Relaxed structures: Re

Biaxial strain was applied to pure Re in the (10-10) plane. Positive strain is tensile. The atoms and the rest of the lattice relaxed, so that the only stress is the imposed one.

Re (P63/mmc), relaxed in vdW-DF-C09 (SIESTA):
{"group": "P6_3/mmc", "cell": {"a": 2.755, "c": 4.45}, "sites": [["Re", "2c", "1/3", "2/3", 0.25]]}

Re (P63/mmc), -3% biaxial strain in the (10-10) plane, relaxed in PBEsol (our DFT code):
{"group": "Cmcm", "cell": {"a": 2.668, "b": 4.892, "c": 4.309}, "sites": [["Re", "4c", 0, 0.3381, 0.75]]}

Re (P63/mmc), -3% biaxial strain in the (10-10) plane, relaxed in PBE (VASP):
{"group": "Cmcm", "cell": {"a": 2.691, "b": 4.936, "c": 4.347}, "sites": [["Re", "4c", 0, 0.3379, 0.75]]}

Re (P63/mmc), -1.5% biaxial strain in the (10-10) plane, relaxed in PBEsol (our DFT code):
{"group": "Cmcm", "cell": {"a": 2.709, "b": 4.825, "c": 4.376}, "sites": [["Re", "4c", 0, 0.3358, 0.75]]}

Re (P63/mmc), -1.5% biaxial strain in the (10-10) plane, relaxed in PBE (VASP):
{"group": "Cmcm", "cell": {"a": 2.732, "b": 4.867, "c": 4.415}, "sites": [["Re", "4c", 0, 0.3355, 0.75]]}

Re (P63/mmc), +1.5% biaxial strain in the (10-10) plane, relaxed in PBEsol (our DFT code):
{"group": "Cmcm", "cell": {"a": 2.792, "b": 4.711, "c": 4.509}, "sites": [["Re", "4c", 0, 0.3319, 0.75]]}

Re (P63/mmc), +1.5% biaxial strain in the (10-10) plane, relaxed in PBE (VASP):
{"group": "Cmcm", "cell": {"a": 2.815, "b": 4.75, "c": 4.549}, "sites": [["Re", "4c", 0, 0.3321, 0.75]]}

Re (P63/mmc), +1.5% biaxial strain in the (10-10) plane, relaxed in r2SCAN (our DFT code):
{"group": "Cmcm", "cell": {"a": 2.799, "b": 4.723, "c": 4.53}, "sites": [["Re", "4c", 0, 0.332, 0.75]]}

Re (P63/mmc), +1.5% biaxial strain in the (10-10) plane, relaxed in vdW-DF-C09 (SIESTA):
{"group": "Cmcm", "cell": {"a": 2.796, "b": 4.716, "c": 4.517}, "sites": [["Re", "4c", 0, 0.3311, 0.75]]}

Re (P63/mmc), +3% biaxial strain in the (10-10) plane, relaxed in PBEsol (our DFT code):
{"group": "Cmcm", "cell": {"a": 2.833, "b": 4.658, "c": 4.576}, "sites": [["Re", "4c", 0, 0.3309, 0.75]]}

Re (P63/mmc), +3% biaxial strain in the (10-10) plane, relaxed in PBE (VASP):
{"group": "Cmcm", "cell": {"a": 2.857, "b": 4.696, "c": 4.616}, "sites": [["Re", "4c", 0, 0.3313, 0.75]]}

Re (P63/mmc), +3% biaxial strain in the (10-10) plane, other dimensions held, relaxed in PBEsol (our DFT code):
{"group": "Cmcm", "cell": {"a": 2.833, "b": 4.764, "c": 4.576}, "sites": [["Re", "4c", 0, 0.3322, 0.75]]}

Re (P63/mmc), +3% biaxial strain in the (10-10) plane, other dimensions held, relaxed in PBE (VASP):
{"group": "Cmcm", "cell": {"a": 2.857, "b": 4.804, "c": 4.616}, "sites": [["Re", "4c", 0, 0.3324, 0.75]]}
